Relaxed structures: TiTaSi4

Films of TiTaSi4 with (010) faces were cut to different thicknesses. Each has the bulk's composition, and bare surfaces. Indices refer to the conventional cell of the ordered crystal (P21/m). The in-plane lattice was held at the bulk's, and all atoms relaxed.

The (010) surface of TiTaSi4 (P21/m), 3.6 Å film, relaxed in LDA (VASP):
12
Lattice="7.0189 0 0 -1.7499 6.7699 0 0 0 14.7784" pbc="T T F"
Si 1.698 6.218 6.342
Si 5.33 6.215 6.338
Ti 5.277 1.353 6.602
Si 0.016 3.331 6.627
Si 3.501 3.278 6.558
Ta 1.75 1.333 6.833
Ta 3.519 5.436 7.946
Si 5.253 3.439 8.151
Si 1.768 3.491 8.22
Ti -0.008 5.417 8.177
Si -0.061 0.555 8.441
Si 3.571 0.552 8.436

The (010) surface of TiTaSi4 (P21/m), 5.3 Å film, relaxed in LDA (VASP):
18
Lattice="7.0189 0 0 -1.7499 6.7699 0 0 0 16.5567" pbc="T T F"
Si 1.716 6.099 6.381
Si 5.31 6.098 6.38
Si 3.521 3.312 6.529
Si -0.003 3.369 6.506
Ti 5.269 1.369 6.561
Ta 1.752 1.357 6.672
Si -0.062 0.718 8.278
Si 3.575 0.725 8.278
Si 5.284 3.342 8.278
Si 1.735 3.412 8.278
Ti 0.001 5.386 8.278
Ta 3.519 5.39 8.278
Ta 1.752 1.357 9.885
Ti 5.269 1.369 9.996
Si 3.521 3.312 10.027
Si -0.003 3.369 10.05
Si 1.716 6.099 10.176
Si 5.31 6.098 10.177

The (010) surface of TiTaSi4 (P21/m), 7.1 Å film, relaxed in LDA (VASP):
24
Lattice="7.0189 0 0 -1.7499 6.7699 0 0 0 18.3351" pbc="T T F"
Si 1.735 6.183 6.391
Si 5.292 6.172 6.388
Si 3.521 3.35 6.513
Si -0.004 3.392 6.494
Ti 5.267 1.399 6.601
Ta 1.752 1.389 6.687
Si 1.736 3.43 8.243
Si 5.285 3.37 8.23
Ti 0.003 5.389 8.244
Si -0.051 0.805 8.311
Si 3.561 0.81 8.313
Ta 3.515 5.396 8.26
Si 1.708 5.96 10.022
Si 5.32 5.965 10.024
Ta 1.754 1.373 10.075
Ti 5.266 1.38 10.091
Si 3.533 3.34 10.092
Si -0.016 3.4 10.105
Ta 3.517 5.381 11.648
Ti 0.002 5.37 11.734
Si 1.748 3.42 11.822
Si 5.273 3.378 11.841
Si -0.023 0.598 11.947
Si 3.533 0.587 11.944
